Relaxed structures: Ba3Ga3Si2NbO14

In Ba3Ga3Si2NbO14, every Nb atom was replaced by V or Ta. Each began in the structure of Ba3Ga3Si2NbO14, and the atoms and the lattice relaxed within its symmetry.

Ba3Ga3Si2NbO14 (P321), relaxed in PBEsol (Quantum ESPRESSO):
{"group": "P321", "cell": {"a": 8.506, "c": 5.182}, "sites": [["Ba", "3e", 0, 0.4297, 0], ["Ga", "3f", 0, 0.7447, 0.5], ["Nb", "1a", 0, 0, 0], ["O", "2d", "1/3", "2/3", 0.7871], ["O", "6g", 0.1051, 0.2174, 0.7736], ["O", "6g", 0.1751, 0.701, 0.3497], ["Si", "2d", "1/3", "2/3", 0.4784]]}

Ba3Ga3Si2TaO14 (P321), relaxed in PBEsol (Quantum ESPRESSO):
{"group": "P321", "cell": {"a": 8.506, "c": 5.176}, "sites": [["Ba", "3e", 0, 0.4304, 0], ["Ga", "3f", 0, 0.7451, 0.5], ["O", "2d", "1/3", "2/3", 0.7879], ["O", "6g", 0.1049, 0.2173, 0.7742], ["O", "6g", 0.1753, 0.7014, 0.3502], ["Si", "2d", "1/3", "2/3", 0.4788], ["Ta", "1a", 0, 0, 0]]}
